Computed properties of Pd5BiSn (R3m)

Pd5BiSn was derived from Pd5PbGe (R3m; itself made from Cu5Ge2 by substitution) by replacing Ge by Sn, then replacing Pb by Bi.

Method
VASP relaxed the cell in PBE, with PBE PAW potentials (Pd, Sn_d, Bi_d), a 450 eV cutoff, Gaussian smearing of 0.1 eV.

Computing times, on virtual CPUs of a shared server
Method | k-points | One run
PBE (VASP) | 10×10×10 | 4 min on 1 CPU
LAK (VASP) | 10×10×10 | 3.9 min on 6 CPUs
One run is the wall time to compute the 7-atom cell from scratch, at fixed geometry with those k-points, plus any analysis of its bands, orbitals and charges, which differs between methods.

A machine-learned potential finds that this structure, once disturbed, distorts and gains at least 82 meV per atom. The density of states is a broadened average over interpolated bands, and can be 20% or more from the value at the Fermi level itself.

Structure
The crystal is trigonal, R3m (No. 160, hexagonal axes), with a = 4.594 Å, c = 21.368 Å. Its sites are Sn 3a (0, 0, 0.9963); Pd 3a (0, 0, 0.2566), 3a (0, 0, 0.7347), 3a (0, 0, 0.1224), 3a (0, 0, 0.8709), 3a (0, 0, 0.3821); Bi 3a (0, 0, 0.5120).

Properties
Method | Formation energy (eV/atom) | Volume per atom (Å³) | Density of states at E_F (states/eV per atom)
PBE | −0.272 | 18.60 | 0.51

It has no band gap in PBE, and the states at the Fermi level are mainly Pd d. The machine-learned potential PET-MAD-S 1.6 has no result, as it relaxes the crystal to another structure.